Relaxed structures: CaPb3

In CaPb3, every Pb atom was replaced by In or Sn. Each began in the structure of CaPb3, and the atoms and the lattice relaxed within its symmetry.

CaIn3 (Pm-3m), relaxed in LDA (GPAW):
{"group": "Pm-3m", "cell": {"a": 4.551}, "sites": [["Ca", "1a", 0, 0, 0], ["In", "3c", 0, 0.5, 0.5]]}

CaSn3 (Pm-3m), unstable to distortion according to a learned potential, relaxed in r2SCAN (VASP):
{"group": "Pm-3m", "cell": {"a": 4.742}, "sites": [["Ca", "1a", 0, 0, 0], ["Sn", "3c", 0, 0.5, 0.5]]}

CaSn3 (Pm-3m), unstable to distortion according to a learned potential, relaxed in PBEsol (VASP):
{"group": "Pm-3m", "cell": {"a": 4.691}, "sites": [["Ca", "1a", 0, 0, 0], ["Sn", "3c", 0, 0.5, 0.5]]}

CaIn3 (Pm-3m), held on the lattice of CaPb3, relaxed in r2SCAN (VASP):
{"group": "Pm-3m", "cell": {"a": 4.923}, "sites": [["Ca", "1a", 0, 0, 0], ["In", "3c", 0, 0.5, 0.5]]}

CaIn3 (Pm-3m), held on the lattice of CaPb3, relaxed in PBEsol (VASP):
{"group": "Pm-3m", "cell": {"a": 4.866}, "sites": [["Ca", "1a", 0, 0, 0], ["In", "3c", 0, 0.5, 0.5]]}
